Relaxed structures: Y3Ni2CuAl3

In Y3Ni2CuAl3, every Cu atom was replaced by Mn, Zn, Ag or Au. Each began in the structure of Y3Ni2CuAl3, and the atoms and the lattice relaxed within its symmetry.

Y3Ni2CuAl3 (P-62m), relaxed in r2SCAN (VASP):
{"group": "P-62m", "cell": {"a": 7.026, "c": 3.854}, "sites": [["Al", "3g", 0, 0.2389, 0.5], ["Cu", "1a", 0, 0, 0], ["Ni", "2d", "1/3", "2/3", 0.5], ["Y", "3f", 0, 0.5805, 0]]}

Y3Ni2CuAl3 (P-62m), relaxed in PBEsol (VASP):
{"group": "P-62m", "cell": {"a": 6.962, "c": 3.834}, "sites": [["Al", "3g", 0, 0.2417, 0.5], ["Cu", "1a", 0, 0, 0], ["Ni", "2d", "1/3", "2/3", 0.5], ["Y", "3f", 0, 0.5811, 0]]}

Y3Ni2ZnAl3 (P-62m), relaxed in PBEsol (VASP):
{"group": "P-62m", "cell": {"a": 6.949, "c": 3.928}, "sites": [["Al", "3g", 0, 0.2473, 0.5], ["Ni", "2d", "1/3", "2/3", 0.5], ["Y", "3f", 0, 0.5797, 0], ["Zn", "1a", 0, 0, 0]]}

Y3Ni2AgAl3 (P-62m), relaxed in PBEsol (VASP):
{"group": "P-62m", "cell": {"a": 7.011, "c": 3.944}, "sites": [["Ag", "1a", 0, 0, 0], ["Al", "3g", 0, 0.2537, 0.5], ["Ni", "2d", "1/3", "2/3", 0.5], ["Y", "3f", 0, 0.5772, 0]]}

Y3Ni2AuAl3 (P-62m), relaxed in PBEsol (VASP):
{"group": "P-62m", "cell": {"a": 7.003, "c": 3.939}, "sites": [["Al", "3g", 0, 0.2527, 0.5], ["Au", "1a", 0, 0, 0], ["Ni", "2d", "1/3", "2/3", 0.5], ["Y", "3f", 0, 0.5781, 0]]}
